GeBiSb3Se7 (P3m1)

This crystal was modelled from GeBiSb3Te7 (P3m1; itself made from GeSb4Te7 by substitution) by replacing Te by Se.

Method
We optimised the atoms and lattice with plane-wave rVV10 in the DFT code, keeping the symmetry. We then ran r2SCAN on the result.

Computing times, on virtual CPUs of a shared Intel Xeon (Granite Rapids) server
Method | k-points | One run
rVV10 | 8×8×1 | 2.3 min on 1 CPU
r2SCAN | 8×8×1 | 61 s on 1 CPU
One run is the wall time to compute the 12-atom cell from scratch, at fixed geometry with those k-points, plus any analysis of its bands, orbitals and charges, which differs between methods.

Spin-orbit coupling is left out of the properties listed below, though the crystal holds Bi. The geometry comes from the rVV10 functional, which tends to make lattice constants too large, by up to about 3%.

Structure
The crystal is trigonal (P3m1). Its primitive cell in POSCAR format:
GeBiSb3Se7
1.0
4.1373 0 0
-2.0687 3.583 0
0 0 22.5033
Ge Sb Se Bi
1 3 7 1
Direct
0 0 0.5006
0.6667 0.3333 0.9119
0.3333 0.6667 0.3431
0.6667 0.3333 0.6582
0.3333 0.6667 0.8427
0.6667 0.3333 0.1583
0 0 0.7274
0.6667 0.3333 0.4289
0.3333 0.6667 0.5726
0 0 0.9967
0 0 0.274
0.3333 0.6667 0.0856

Ge has 6 Se at 2.88 to 2.89 Å; Bi has 6 Se at 2.90 to 3.11 Å; Sb has 6 Se at 2.85 to 3.07 Å.

Properties
Property | Method and value
Band gap (eV) | rVV10 gives 0.02, r2SCAN gives 0.25
Formation energy (eV/atom) | rVV10 gives −0.284
Volume per atom (Å³) | rVV10 gives 27.80

The rVV10 gap is so narrow that the bands may be crossed or inverted.